Computed properties of TiIr4Al3 (I4/mmm)

This crystal was built from TiRu4Al3 (I4/mmm) by replacing Ru by Cu, then replacing Cu by Ir.

We optimised the atoms and lattice with plane-wave PBEsol in our DFT code, keeping the symmetry. For comparison we relaxed it with the hybrid HSE06 (our DFT code), the machine-learned potential PET-OMat-S and r2SCAN (our DFT code).

Computing times, on virtual CPUs of a shared AMD EPYC server
Method | k-points | One run
PBEsol (our DFT code) | 10×10×10 | 36 s on 1 CPU
r2SCAN (our DFT code) | 10×10×10 | 31 s on 1 CPU
r2SCAN-L (VASP) | 10×10×10 | not given
HSE06 (our DFT code) | 8×8×8 | 33 s on 8 CPUs
PET-OMat-S | n/a | under 1 s on 1 CPU
One run is the wall time to compute the 8-atom cell from scratch, at fixed geometry with those k-points, plus any analysis of its bands, orbitals and charges, which differs between methods.

HSE06 tends to make a metal's bands too wide and its moments too large, so a GGA is often nearer to measurement. The density of states is a broadened average over interpolated bands, and can be 20% or more from the value at the Fermi level itself.

Tetragonal, I4/mmm (No. 139), with a = 4.120 Å, c = 12.964 Å
Al 2b (0, 0, 1/2), 4e (0, 0, 0.2507)
Ti 2a (0, 0, 0)
Ir 8g (0, 1/2, 0.1272)

Property | Method and value
Formation energy (eV/atom) | PBEsol gives −0.934, HSE06 gives −1.129, PET-OMat-S gives −0.947, r2SCAN gives −1.041
Volume per atom (Å³) | PBEsol gives 13.76, HSE06 gives 13.73, PET-OMat-S gives 14.16, r2SCAN gives 13.86
Bulk modulus (GPa) | PBEsol gives 247, PET-OMat-S gives 225, r2SCAN gives 249
Density of states at E_F (states/eV per atom) | PBEsol gives 0.30, HSE06 gives 0.50, r2SCAN gives 0.29
Shear modulus (GPa) | PBEsol gives 116, PET-OMat-S gives 107, r2SCAN gives 120
Debye temperature from elasticity (K) | PBEsol gives 406, PET-OMat-S gives 392, r2SCAN gives 413
Highest phonon at Γ (cm⁻¹) | PBEsol gives 412, HSE06 gives 369, PET-OMat-S gives 411, r2SCAN gives 417

It has no band gap in PBEsol. It has none in HSE06 either.

At 0 K, PBEsol finds no imaginary vibration at the zone centre.